Computed properties of La4NiPt5Mn2Si8 (Fmm2)

This crystal was modelled from La2Ni3MnGe4 (P-4m2) by replacing Ge by Si, then replacing 83.3% of the Ni by Pt in an ordered pattern.

The geometry is from r2SCAN (our DFT code, 500 eV cutoff) under symmetry constraints. Values from the hybrid HSE06 (our DFT code) follow a separate relaxation.

Computing times, on virtual CPUs of a shared AMD EPYC server
Method | k-points | One run
r2SCAN (our DFT code) | 5×5×5 | 1.9 min on 4 CPUs
r2SCAN (VASP) | 5×5×5 | not given
r2SCAN (our DFT code, second run) | 5×5×5 | 2 min on 2 CPUs
HSE06 (our DFT code) | 5×5×5 | 2.3 min on 16 CPUs
PBEsol+DMFT (w2dynamics) | 6×6×6 | not given
One run is the wall time to compute the 20-atom cell from scratch, at fixed geometry with those k-points, plus any analysis of its bands, orbitals and charges, which differs between methods. DMFT's k-points and times are for primitive cells, which can have fewer atoms, and one run covers its bands and all the iterations of its loop.

r2SCAN tends to overstate a metal's moments. The formation energy's elemental references include antiferromagnetic fcc Mn. HSE06 tends to make a metal's bands too wide and its moments too large, so a GGA is often nearer to measurement. The density of states is a broadened average over interpolated bands, and can be 20% or more from the value at the Fermi level itself. Bulk La4NiPt5Mn2Si8 was computed with parallel spins. At its relaxed geometry under PBEsol, one antiparallel start ends about 75 meV per magnetic atom higher, and no other order was tried. That test may not hold for r2SCAN, which finds much larger moments.

data_La4NiPt5Mn2Si8
_symmetry_space_group_name_H-M 'Fmm2'
_symmetry_Int_Tables_number 42
_cell_length_a 8.427
_cell_length_b 8.428
_cell_length_c 20.259
_cell_angle_alpha 90
_cell_angle_beta 90
_cell_angle_gamma 90
loop_
_atom_site_label
_atom_site_fract_x
_atom_site_fract_y
_atom_site_fract_z
Mn1 0.2535 0 0.249
Pt1 0 0.2514 0.2493
Pt2 0 0 0.0551
Ni1 0 0 0.5616
Pt3 0.25 0.25 0.4412
Si1 0 0.2671 0.0031
Si2 0.267 0 0.0028
Si3 0 0 0.182
Si4 0 0 0.6785
Si5 0.25 0.25 0.3173
La1 0 0 0.8803
La2 0 0 0.3748
La3 0.25 0.25 0.1212

Property | r2SCAN | HSE06
Formation energy (eV/atom) | −1.036 | −1.075
Spin moment per atom (μB) | 0.35 | 0.41
Volume per atom (Å³) | 17.98 | 18.05
Density of states within 0.4 eV of E_F (states/eV per atom) | 0.42 | 0.34

It has no band gap in r2SCAN. It has none in HSE06 either. N12 in the program VASP disagrees on the density of states within 0.4 eV of E_F, giving 0.58 states/eV per atom. Dynamical mean-field theory (PBEsol+DMFT in w2dynamics; U = 6 eV and J = 0.76 eV on Mn d; U = 8.5 eV and J = 0.93 eV on Ni d; no 4f states) describes the paramagnet at 600 K. Such results depend on U and J. The paramagnet is a bad metal, in which d electrons of Mn scatter too strongly to form quasiparticles, so it has no mass enhancement. It has unscreened d moments of up to 3.0 μB.

At 0 K, the machine-learned potential SevenNet-l3i5 finds no imaginary vibration in a supercell of 80 atoms. Its r2SCAN energy of mixing from La2Ni3MnSi4 and La2Pt3MnSi4 in the P-4m2 structure is −9 meV/atom.